Relaxed structures: Sc2MoGa5

In Sc2MoGa5, every Ga atom was replaced by Al, Si or Zn. Each began in the structure of Sc2MoGa5, and the atoms and the lattice relaxed within its symmetry.

Sc2MoGa5 (I4mm), relaxed in r2SCAN+rVV10:
{"group": "I4mm", "cell": {"a": 6.161, "c": 6.925}, "sites": [["Ga", "2a", 0, 0, 0.5378], ["Ga", "8c", 0.2101, 0.2101, 0.2468], ["Mo", "2a", 0, 0, 0.9107], ["Sc", "4b", 0, 0.5, 0.0014]]}

Sc2MoAl5 (I4mm), relaxed in PBEsol:
{"group": "I4mm", "cell": {"a": 6.229, "c": 6.923}, "sites": [["Al", "2a", 0, 0, 0.5394], ["Al", "8c", 0.2138, 0.2138, 0.2463], ["Mo", "2a", 0, 0, 0.9178], ["Sc", "4b", 0, 0.5, 0.498]]}

Sc2MoAl5 (I4mm), relaxed in r2SCAN+rVV10:
{"group": "I4mm", "cell": {"a": 6.249, "c": 6.937}, "sites": [["Al", "2a", 0, 0, 0.539], ["Al", "8c", 0.2126, 0.2126, 0.2464], ["Mo", "2a", 0, 0, 0.9167], ["Sc", "4b", 0, 0.5, 0.4985]]}

Sc2MoSi5 (I4mm), relaxed in PBEsol:
{"group": "I4mm", "cell": {"a": 5.597, "c": 7.624}, "sites": [["Mo", "2a", 0, 0, 0.9913], ["Sc", "4b", 0, 0.5, 0.4921], ["Si", "2a", 0, 0, 0.4933], ["Si", "8c", 0.2487, 0.2487, 0.2424]]}

Sc2MoSi5 (I4mm), relaxed in r2SCAN+rVV10:
{"group": "I4mm", "cell": {"a": 5.612, "c": 7.68}, "sites": [["Mo", "2a", 0, 0, 0.9914], ["Sc", "4b", 0, 0.5, 0.4921], ["Si", "2a", 0, 0, 0.4934], ["Si", "8c", 0.2487, 0.2487, 0.2423]]}

Sc2MoZn5 (I4mm), relaxed in PBEsol:
{"group": "I4mm", "cell": {"a": 5.895, "c": 7.306}, "sites": [["Mo", "2a", 0, 0, 0.9418], ["Sc", "4b", 0, 0.5, 0.4901], ["Zn", "2a", 0, 0, 0.5576], ["Zn", "8c", 0.2174, 0.2174, 0.2397]]}

Sc2MoZn5 (I4mm), relaxed in r2SCAN+rVV10:
{"group": "I4mm", "cell": {"a": 5.931, "c": 7.304}, "sites": [["Mo", "2a", 0, 0, 0.9415], ["Sc", "4b", 0, 0.5, 0.4899], ["Zn", "2a", 0, 0, 0.5598], ["Zn", "8c", 0.2165, 0.2165, 0.2393]]}

Sc2MoAl5 (I4mm), held on the lattice of Sc2MoGa5, relaxed in r2SCAN:
{"group": "I4mm", "cell": {"a": 6.184, "c": 6.946}, "sites": [["Al", "2a", 0, 0, 0.5387], ["Al", "8c", 0.2132, 0.2132, 0.2463], ["Mo", "2a", 0, 0, 0.9178], ["Sc", "4b", 0, 0.5, 0.4983]]}

Sc2MoAl5 (I4mm), held on the lattice of Sc2MoGa5, relaxed in PBEsol:
{"group": "I4mm", "cell": {"a": 6.137, "c": 6.907}, "sites": [["Al", "2a", 0, 0, 0.539], ["Al", "8c", 0.2147, 0.2147, 0.246], ["Mo", "2a", 0, 0, 0.9198], ["Sc", "4b", 0, 0.5, 0.4978]]}

Sc2MoAl5 (I4mm), held on the lattice of Sc2MoGa5, relaxed in r2SCAN+rVV10:
{"group": "I4mm", "cell": {"a": 6.161, "c": 6.925}, "sites": [["Al", "2a", 0, 0, 0.5386], ["Al", "8c", 0.2134, 0.2134, 0.2462], ["Mo", "2a", 0, 0, 0.9184], ["Sc", "4b", 0, 0.5, 0.4983]]}
